Crystal record: Ru7Rh2 (P-31m)

Ru7Rh2 was built from Ir7Rh2 (P-31m) by replacing Ir by Ru.

Our DFT code relaxed the cell in r2SCAN, with our DFT code's soft PAW datasets, plane waves to 500 eV, Gaussian smearing of 0.1 eV. A copy was also relaxed with the hybrid HSE06 (our DFT code) and PBEsol (our DFT code).

Computing times, on virtual CPUs of a shared AMD EPYC server
Method | k-points | One run
r2SCAN (our DFT code) | 7×7×5 | 40 s on 1 CPU
PBEsol (our DFT code) | 7×7×5 | 18 s on 1 CPU
r2SCAN+SOC (our DFT code) | 7×7×5 | 79 s on 1 CPU
MS0 (VASP) | 7×7×5 | not given
HSE06 (our DFT code) | 7×7×5 | 56 s on 6 CPUs
One run is the wall time to compute the 9-atom cell from scratch, at fixed geometry with those k-points, plus any analysis of its bands, orbitals and charges, which differs between methods.

The resistivity is only the part that phonons cause in a perfect, ordered crystal, by the Boltzmann equation with harmonic phonons and no thermal expansion. In tests, half of 74 compounds measured 1.1 to 2 times r2SCAN's value, or 1.2 to 2.1 times PBEsol's, in part from their defects. A quarter measured more, carbides often several times as much, and a few about a third less than was computed. The mean over directions is the inverse of the mean conductivity, and is near a polycrystal's value. HSE06 tends to make a metal's bands too wide and its moments too large, so a GGA is often nearer to measurement.

Property | r2SCAN | HSE06 | PBEsol
Formation energy (eV/atom) | 0.073 | 0.089 | 0.070
Volume per atom (Å³) | 13.58 | 13.30 | 13.40
Resistivity from phonons at 300 K (mean over directions), in μΩ cm | 14.5 | n/a | 12.9
Bulk modulus (GPa) | n/a | 341 | 331

It has no band gap in r2SCAN, and the states at the Fermi level are mainly Ru d. It has none in HSE06 either.

At 0 K, r2SCAN finds no imaginary vibration in a supercell of 162 atoms. In r2SCAN it is unstable against its elements.

The crystal is trigonal (P-31m). Its primitive cell in fractional coordinates:
a, b, c = 4.634, 4.634, 6.571 Å; α, β, γ = 90°, 90°, 120°
Rh 0.3333 0.6667 0
Rh 0.6667 0.3333 0
Ru 0 0 0
Ru 0.3309 0 0.3376
Ru 0.6691 0 0.6624
Ru 0 0.3309 0.3376
Ru 0 0.6691 0.6624
Ru 0.6691 0.6691 0.3376
Ru 0.3309 0.3309 0.6624